Relaxed structures: Rb3KCd2Pb2

In Rb3KCd2Pb2, every Cd atom was replaced by Zn or Hg. Each began in the structure of Rb3KCd2Pb2, and the atoms and the lattice relaxed within its symmetry.

Rb3KCd2Pb2 (Pm), relaxed in r2SCAN (VASP):
{"group": "Pm", "cell": {"a": 7.114, "b": 6.699, "c": 7.287, "beta": 104.91}, "sites": [["Cd", "2c", 0.4687, 0.2494, 0.816], ["K", "1b", 0.2834, 0.5, 0.3006], ["Pb", "1a", 0.2055, 0, 0.5514], ["Pb", "1b", 0.7219, 0.5, 0.0881], ["Rb", "1a", 0, 0, 0.0013], ["Rb", "1a", 0.6493, 0, 0.3382], ["Rb", "1b", 0.9375, 0.5, 0.6404]]}

Rb3KCd2Pb2 (Pm), relaxed in WC (SIESTA):
{"group": "Pm", "cell": {"a": 7.041, "b": 6.585, "c": 7.145, "beta": 104.62}, "sites": [["Cd", "2c", 0.4684, 0.2496, 0.8165], ["K", "1b", 0.2905, 0.5, 0.2975], ["Pb", "1a", 0.196, 0, 0.5442], ["Pb", "1b", 0.732, 0.5, 0.0956], ["Rb", "1a", 0.6429, 0, 0.3408], ["Rb", "1a", 0.9979, 0, 0.9961], ["Rb", "1b", 0.9391, 0.5, 0.6449]]}

Rb3KZn2Pb2 (Pm), relaxed in WC (SIESTA):
{"group": "Pm", "cell": {"a": 6.845, "b": 6.479, "c": 7.097, "beta": 106.77}, "sites": [["K", "1b", 0.2858, 0.5, 0.3128], ["Pb", "1a", 0.2109, 0, 0.554], ["Pb", "1b", 0.7139, 0.5, 0.0828], ["Rb", "1a", 0.6444, 0, 0.329], ["Rb", "1a", 0.9979, 0, 0.9931], ["Rb", "1b", 0.9417, 0.5, 0.6499], ["Zn", "2c", 0.4702, 0.2464, 0.8152]]}

Rb3KHg2Pb2 (Pm), relaxed in r2SCAN (VASP):
{"group": "Pm", "cell": {"a": 7.006, "b": 6.947, "c": 7.198, "beta": 106.5}, "sites": [["Hg", "2c", 0.4708, 0.2499, 0.815], ["K", "1b", 0.293, 0.5, 0.3153], ["Pb", "1a", 0.2011, 0, 0.5468], ["Pb", "1b", 0.7265, 0.5, 0.0955], ["Rb", "1a", 0.6364, 0, 0.3212], ["Rb", "1a", 0.9857, 0, 0.988], ["Rb", "1b", 0.9508, 0.5, 0.6553]]}

Rb3KHg2Pb2 (Pm), relaxed in WC (SIESTA):
{"group": "Pm", "cell": {"a": 6.827, "b": 6.752, "c": 7.062, "beta": 106.62}, "sites": [["Hg", "2c", 0.4705, 0.2509, 0.8157], ["K", "1b", 0.2939, 0.5, 0.3154], ["Pb", "1a", 0.1953, 0, 0.5391], ["Pb", "1b", 0.7343, 0.5, 0.104], ["Rb", "1a", 0.6346, 0, 0.3198], ["Rb", "1a", 0.9872, 0, 0.9835], ["Rb", "1b", 0.9487, 0.5, 0.6589]]}

Rb3KZn2Pb2 (Pm), held on the lattice of Rb3KCd2Pb2, relaxed in PBEsol (VASP):
{"group": "Pm", "cell": {"a": 7.052, "b": 6.605, "c": 7.187, "beta": 104.9}, "sites": [["K", "1b", 0.2891, 0.5, 0.309], ["Pb", "1a", 0.224, 0, 0.5702], ["Pb", "1b", 0.7003, 0.5, 0.0662], ["Rb", "1a", 0.6477, 0, 0.3326], ["Rb", "1a", 0.9951, 0, 0.9993], ["Rb", "1b", 0.9443, 0.5, 0.6438], ["Zn", "2c", 0.4673, 0.2483, 0.8154]]}

Rb3KZn2Pb2 (Pm), held on the lattice of Rb3KCd2Pb2, relaxed in WC (SIESTA):
{"group": "Pm", "cell": {"a": 7.038, "b": 6.586, "c": 7.148, "beta": 104.62}, "sites": [["K", "1b", 0.2897, 0.5, 0.3071], ["Pb", "1a", 0.2174, 0, 0.5641], ["Pb", "1b", 0.7057, 0.5, 0.071], ["Rb", "1a", 0.6462, 0, 0.336], ["Rb", "1a", 0.9964, 0, 0.998], ["Rb", "1b", 0.9436, 0.5, 0.6451], ["Zn", "2c", 0.468, 0.2464, 0.8153]]}
